Relaxed structures: BaLaBiCl8

A uniaxial stress strained BaLaBiCl8 along [010]. Positive strain is tensile. Indices refer to the conventional cell of the ordered crystal (C2). The atoms and the rest of the lattice relaxed, so that the only stress is the imposed one.

BaLaBiCl8 (C2), -1% uniaxial strain along [010], relaxed in PBEsol (VASP):
{"group": "C2", "cell": {"a": 8.616, "b": 12.473, "c": 5.385, "beta": 103.44}, "sites": [["Ba", "2a", 0, 0.9995, 0], ["Bi", "2b", 0, 0.3191, 0.5], ["Cl", "2a", 0, 0.2481, 0], ["Cl", "2a", 0, 0.7518, 0], ["Cl", "4c", 0.1184, 0.4977, 0.8066], ["Cl", "4c", 0.1881, 0.1324, 0.5799], ["Cl", "4c", 0.1916, 0.8708, 0.5762], ["La", "2b", 0, 0.6798, 0.5]]}

BaLaBiCl8 (C2), +1% uniaxial strain along [010], relaxed in PBEsol (VASP):
{"group": "C2", "cell": {"a": 8.575, "b": 12.725, "c": 5.349, "beta": 103.43}, "sites": [["Ba", "2a", 0, 0.9999, 0], ["Bi", "2b", 0, 0.3203, 0.5], ["Cl", "2a", 0, 0.2474, 0], ["Cl", "2a", 0, 0.7533, 0], ["Cl", "4c", 0.1172, 0.4974, 0.8046], ["Cl", "4c", 0.1881, 0.1326, 0.5779], ["Cl", "4c", 0.1913, 0.8698, 0.5736], ["La", "2b", 0, 0.6793, 0.5]]}

BaLaBiCl8 (C2), +2% uniaxial strain along [010], relaxed in PBEsol (VASP):
{"group": "C2", "cell": {"a": 8.557, "b": 12.851, "c": 5.331, "beta": 103.41}, "sites": [["Ba", "2a", 0, 0.0002, 0], ["Bi", "2b", 0, 0.321, 0.5], ["Cl", "2a", 0, 0.2472, 0], ["Cl", "2a", 0, 0.7539, 0], ["Cl", "4c", 0.1167, 0.4973, 0.8037], ["Cl", "4c", 0.1882, 0.1328, 0.577], ["Cl", "4c", 0.1911, 0.8693, 0.5725], ["La", "2b", 0, 0.679, 0.5]]}

BaLaBiCl8 (C2), +2% uniaxial strain along [010], other dimensions held, relaxed in PBEsol (VASP):
{"group": "C2", "cell": {"a": 8.594, "b": 12.851, "c": 5.367, "beta": 103.44}, "sites": [["Ba", "2a", 0, 0.9999, 0], ["Bi", "2b", 0, 0.3205, 0.5], ["Cl", "2a", 0, 0.2474, 0], ["Cl", "2a", 0, 0.7533, 0], ["Cl", "4c", 0.1165, 0.4974, 0.8021], ["Cl", "4c", 0.1881, 0.1333, 0.5759], ["Cl", "4c", 0.1911, 0.8691, 0.5717], ["La", "2b", 0, 0.6793, 0.5]]}
